Relaxed structures: AlBAs2

Biaxial strain was applied to AlBAs2 in the (100) plane. Positive strain is tensile. Indices refer to the conventional cell of the ordered crystal (P-4m2). On the cubic axes of the simpler crystal in which B and Al aren't told apart, (100) is of the type {110}. The atoms and the rest of the lattice relaxed, so that the only stress is the imposed one.

AlBAs2 (P-4m2), relaxed in r2SCAN (VASP):
{"group": "P-4m2", "cell": {"a": 3.662, "c": 10.763}, "sites": [["Al", "2g", 0, 0.5, 0.3581], ["As", "1a", 0, 0, 0], ["As", "1d", 0, 0, 0.5], ["As", "2f", 0.5, 0.5, 0.2137], ["B", "2g", 0, 0.5, 0.8932]]}

AlBAs2 (P-4m2), relaxed in PBEsol (VASP):
{"group": "P-4m2", "cell": {"a": 3.651, "c": 10.777}, "sites": [["Al", "2g", 0, 0.5, 0.3572], ["As", "1a", 0, 0, 0], ["As", "1d", 0, 0, 0.5], ["As", "2f", 0.5, 0.5, 0.2117], ["B", "2g", 0, 0.5, 0.894]]}

AlBAs2 (P-4m2), relaxed in WC (GPAW):
{"group": "P-4m2", "cell": {"a": 3.652, "c": 10.777}, "sites": [["Al", "2g", 0, 0.5, 0.3572], ["As", "1a", 0, 0, 0], ["As", "1d", 0, 0, 0.5], ["As", "2f", 0.5, 0.5, 0.2117], ["B", "2g", 0, 0.5, 0.8941]]}

AlBAs2 (P-4m2), -1% biaxial strain in the (100) plane, relaxed in r2SCAN (VASP):
{"group": "Pmm2", "cell": {"a": 3.626, "b": 3.68, "c": 10.656}, "sites": [["Al", "1b", 0, 0.5, 0.3586], ["Al", "1c", 0.5, 0, 0.6424], ["As", "1a", 0, 0, 0.4993], ["As", "1a", 0, 0, 0], ["As", "1d", 0.5, 0.5, 0.2131], ["As", "1d", 0.5, 0.5, 0.7861], ["B", "1b", 0, 0.5, 0.8936], ["B", "1c", 0.5, 0, 0.1069]]}

AlBAs2 (P-4m2), -1% biaxial strain in the (100) plane, relaxed in PBEsol (VASP):
{"group": "Pmm2", "cell": {"a": 3.615, "b": 3.671, "c": 10.67}, "sites": [["Al", "1b", 0, 0.5, 0.3577], ["Al", "1c", 0.5, 0, 0.6433], ["As", "1a", 0, 0, 0.4993], ["As", "1a", 0, 0, 0], ["As", "1d", 0.5, 0.5, 0.211], ["As", "1d", 0.5, 0.5, 0.788], ["B", "1b", 0, 0.5, 0.8945], ["B", "1c", 0.5, 0, 0.1062]]}

AlBAs2 (P-4m2), -1% biaxial strain in the (100) plane, relaxed in WC (GPAW):
{"group": "Pmm2", "cell": {"a": 3.615, "b": 3.672, "c": 10.669}, "sites": [["Al", "1b", 0, 0.5, 0.3577], ["Al", "1c", 0.5, 0, 0.6434], ["As", "1a", 0, 0, 0.4993], ["As", "1a", 0, 0, 0], ["As", "1d", 0.5, 0.5, 0.2111], ["As", "1d", 0.5, 0.5, 0.788], ["B", "1b", 0, 0.5, 0.8945], ["B", "1c", 0.5, 0, 0.1062]]}

AlBAs2 (P-4m2), -2% biaxial strain in the (100) plane, relaxed in r2SCAN (VASP):
{"group": "Pmm2", "cell": {"a": 3.589, "b": 3.7, "c": 10.548}, "sites": [["Al", "1b", 0, 0.5, 0.3591], ["Al", "1c", 0.5, 0, 0.6431], ["As", "1a", 0, 0, 0.4986], ["As", "1a", 0, 0, 0.9999], ["As", "1d", 0.5, 0.5, 0.2124], ["As", "1d", 0.5, 0.5, 0.7858], ["B", "1b", 0, 0.5, 0.894], ["B", "1c", 0.5, 0, 0.1071]]}

AlBAs2 (P-4m2), -2% biaxial strain in the (100) plane, relaxed in PBEsol (VASP):
{"group": "Pmm2", "cell": {"a": 3.578, "b": 3.693, "c": 10.562}, "sites": [["Al", "1b", 0, 0.5, 0.3582], ["Al", "1c", 0.5, 0, 0.644], ["As", "1a", 0, 0, 0.4984], ["As", "1a", 0, 0, 0.9999], ["As", "1d", 0.5, 0.5, 0.2103], ["As", "1d", 0.5, 0.5, 0.7877], ["B", "1b", 0, 0.5, 0.895], ["B", "1c", 0.5, 0, 0.1065]]}

AlBAs2 (P-4m2), -2% biaxial strain in the (100) plane, relaxed in WC (GPAW):
{"group": "Pmm2", "cell": {"a": 3.579, "b": 3.694, "c": 10.561}, "sites": [["Al", "1b", 0, 0.5, 0.3582], ["Al", "1c", 0.5, 0, 0.644], ["As", "1a", 0, 0, 0.4985], ["As", "1a", 0, 0, 0.9999], ["As", "1d", 0.5, 0.5, 0.2103], ["As", "1d", 0.5, 0.5, 0.7877], ["B", "1b", 0, 0.5, 0.895], ["B", "1c", 0.5, 0, 0.1065]]}

AlBAs2 (P-4m2), -3% biaxial strain in the (100) plane, relaxed in r2SCAN (VASP):
{"group": "Pmm2", "cell": {"a": 3.552, "b": 3.723, "c": 10.44}, "sites": [["Al", "1b", 0, 0.5, 0.3596], ["Al", "1c", 0.5, 0, 0.6438], ["As", "1a", 0, 0, 0.4977], ["As", "1a", 0, 0, 0.9999], ["As", "1d", 0.5, 0.5, 0.2117], ["As", "1d", 0.5, 0.5, 0.7855], ["B", "1b", 0, 0.5, 0.8944], ["B", "1c", 0.5, 0, 0.1074]]}

AlBAs2 (P-4m2), -3% biaxial strain in the (100) plane, relaxed in PBEsol (VASP):
{"group": "Pmm2", "cell": {"a": 3.542, "b": 3.724, "c": 10.454}, "sites": [["Al", "1b", 0, 0.5, 0.3589], ["Al", "1c", 0.5, 0, 0.6452], ["As", "1a", 0, 0, 0.4974], ["As", "1a", 0, 0, 0.9994], ["As", "1d", 0.5, 0.5, 0.2088], ["As", "1d", 0.5, 0.5, 0.7875], ["B", "1b", 0, 0.5, 0.8959], ["B", "1c", 0.5, 0, 0.107]]}

AlBAs2 (P-4m2), -3% biaxial strain in the (100) plane, relaxed in WC (GPAW):
{"group": "Pmm2", "cell": {"a": 3.542, "b": 3.724, "c": 10.454}, "sites": [["Al", "1b", 0, 0.5, 0.3589], ["Al", "1c", 0.5, 0, 0.6452], ["As", "1a", 0, 0, 0.4974], ["As", "1a", 0, 0, 0.9994], ["As", "1d", 0.5, 0.5, 0.2088], ["As", "1d", 0.5, 0.5, 0.7875], ["B", "1b", 0, 0.5, 0.8959], ["B", "1c", 0.5, 0, 0.1069]]}

AlBAs2 (P-4m2), -3% biaxial strain in the (100) plane, other dimensions held, relaxed in r2SCAN (VASP):
{"group": "Pmm2", "cell": {"a": 3.552, "b": 3.662, "c": 10.44}, "sites": [["Al", "1b", 0, 0.5, 0.3589], ["Al", "1c", 0.5, 0, 0.6433], ["As", "1a", 0, 0, 0.4985], ["As", "1a", 0, 0, 0.9999], ["As", "1d", 0.5, 0.5, 0.2119], ["As", "1d", 0.5, 0.5, 0.7862], ["B", "1b", 0, 0.5, 0.8943], ["B", "1c", 0.5, 0, 0.1071]]}

AlBAs2 (P-4m2), -3% biaxial strain in the (100) plane, other dimensions held, relaxed in PBEsol (VASP):
{"group": "Pmm2", "cell": {"a": 3.542, "b": 3.651, "c": 10.454}, "sites": [["Al", "1b", 0, 0.5, 0.358], ["Al", "1c", 0.5, 0, 0.6442], ["As", "1a", 0, 0, 0.4984], ["As", "1a", 0, 0, 0.9998], ["As", "1d", 0.5, 0.5, 0.2097], ["As", "1d", 0.5, 0.5, 0.7881], ["B", "1b", 0, 0.5, 0.8953], ["B", "1c", 0.5, 0, 0.1065]]}

AlBAs2 (P-4m2), -3% biaxial strain in the (100) plane, other dimensions held, relaxed in WC (GPAW):
{"group": "Pmm2", "cell": {"a": 3.542, "b": 3.652, "c": 10.454}, "sites": [["Al", "1b", 0, 0.5, 0.358], ["Al", "1c", 0.5, 0, 0.6442], ["As", "1a", 0, 0, 0.4984], ["As", "1a", 0, 0, 0.9998], ["As", "1d", 0.5, 0.5, 0.2098], ["As", "1d", 0.5, 0.5, 0.7881], ["B", "1b", 0, 0.5, 0.8953], ["B", "1c", 0.5, 0, 0.1064]]}
